Computed properties of Cd2SbVAs4 (Pmm2)

This crystal was modelled from Zn2SbTaAs4 (Pmm2; itself made from ZnGeAs2 by substitution) by replacing Zn by Cd, then replacing Ta by V.

Method
We optimised the atoms and lattice with plane-wave r2SCAN in VASP, keeping the symmetry. For comparison we relaxed it with PBEsol (Quantum ESPRESSO), the machine-learned potential PET-OMAD-S+D3(BJ) and revTPSS (VASP).

Computing times, on virtual CPUs of a shared Intel Xeon server
Method | k-points | One run
r2SCAN (VASP) | 6×3×5 | not given
PBEsol (Quantum ESPRESSO) | 6×3×5 | 2.5 min on 4 CPUs
revTPSS (VASP) | 6×3×5 | not given
r2SCAN0 (VASP) | 4×2×3 | not given
PET-OMAD-S+D3(BJ) | n/a | under 1 s on 1 CPU
One run is the wall time to compute the 8-atom cell from scratch, at fixed geometry with those k-points, plus any analysis of its bands, orbitals and charges, which differs between methods.

Structure
The crystal is orthorhombic (Pmm2). Its primitive cell in POSCAR format:
Cd2SbVAs4
1.0
-4.1885 0 0
0 8.681 0
0 0 -5.9409
Cd As Sb V
2 4 1 1
Direct
0.5 0.2355 0.005
0.5 0.7645 0.005
0 0.2056 0.7312
0.5 0 0.2922
0 0.7944 0.7312
0.5 0.5 0.2318
0 0.5 0.5199
0 0 0.4836

V has 4 As at 2.31 to 2.38 Å; Cd has 4 As at 2.66 Å; Sb has 4 As at 2.70 to 2.85 Å.

Properties
Method | Formation energy (eV/atom) | Volume per atom (Å³) | Highest TO phonon at Γ (cm⁻¹)
r2SCAN | −0.040 | 27.00 | 335
PBEsol | 0.103 | 26.33 | 347
PET-OMAD-S+D3(BJ) | 0.206 | 25.16 | 377
revTPSS | 0.134 | 26.82 | n/a

It has no band gap in r2SCAN.

Stability
At 0 K, r2SCAN finds no imaginary vibration at the zone centre, though PET-OMAD-S+D3(BJ) finds it unstable, with imaginary vibration at the zone centre (down to 35i cm⁻¹).